Relaxed structures: RuNi

In RuNi, one Ni atom in 16 was replaced by Al, Pd or Pt. All runs used one cell of 32 atoms, in which the atoms and the lattice relaxed.

RuNi (R-3m), relaxed in PBE (VASP):
{"group": "R-3m", "cell": {"a": 2.619, "c": 12.624}, "sites": [["Ni", "3a", 0, 0, 0], ["Ru", "3b", 0, 0, 0.5]]}

RuNi (R-3m), relaxed in SCAN (VASP):
{"group": "R-3m", "cell": {"a": 2.593, "c": 12.439}, "sites": [["Ni", "3a", 0, 0, 0], ["Ru", "3b", 0, 0, 0.5]]}

Al substituting for Ni in RuNi (R-3m), 1 in 16, relaxed in PBE (VASP):
{"group": "R-3m", "cell": {"a": 10.5, "c": 12.65}, "sites": [["Al", "3a", 0, 0, 0], ["Ni", "9e", 0, 0.5, 0], ["Ni", "18f", 0, 0.2505, 0], ["Ni", "18h", 0.0835, 0.167, 0.6661], ["Ru", "3b", 0, 0, 0.5], ["Ru", "9d", 0, 0.5, 0.5], ["Ru", "18g", 0, 0.2502, 0.5], ["Ru", "18h", 0.0845, 0.169, 0.1706]]}

Pd substituting for Ni in RuNi (R-3m), 1 in 16, relaxed in PBE (VASP):
{"group": "R-3m", "cell": {"a": 10.496, "c": 12.703}, "sites": [["Ni", "9e", 0, 0.5, 0], ["Ni", "18f", 0, 0.2532, 0], ["Ni", "18h", 0.0832, 0.1663, 0.6662], ["Pd", "3a", 0, 0, 0], ["Ru", "3b", 0, 0, 0.5], ["Ru", "9d", 0, 0.5, 0.5], ["Ru", "18g", 0, 0.2499, 0.5], ["Ru", "18h", 0.0845, 0.169, 0.1706]]}

Pt substituting for Ni in RuNi (R-3m), 1 in 16, relaxed in PBE (VASP):
{"group": "R-3m", "cell": {"a": 10.499, "c": 12.711}, "sites": [["Ni", "9e", 0, 0.5, 0], ["Ni", "18f", 0, 0.2528, 0], ["Ni", "18h", 0.0831, 0.1662, 0.6665], ["Pt", "3a", 0, 0, 0], ["Ru", "3b", 0, 0, 0.5], ["Ru", "9d", 0, 0.5, 0.5], ["Ru", "18g", 0, 0.2499, 0.5], ["Ru", "18h", 0.0847, 0.1693, 0.1702]]}

Pt substituting for Ni in RuNi (R-3m), 1 in 16, relaxed in SCAN (VASP):
{"group": "R-3m", "cell": {"a": 10.389, "c": 12.514}, "sites": [["Ni", "9e", 0, 0.5, 0], ["Ni", "18f", 0, 0.2505, 0], ["Ni", "18h", 0.0832, 0.1664, 0.6666], ["Pt", "3a", 0, 0, 0], ["Ru", "3b", 0, 0, 0.5], ["Ru", "9d", 0, 0.5, 0.5], ["Ru", "18g", 0, 0.2501, 0.5], ["Ru", "18h", 0.0848, 0.1696, 0.1701]]}
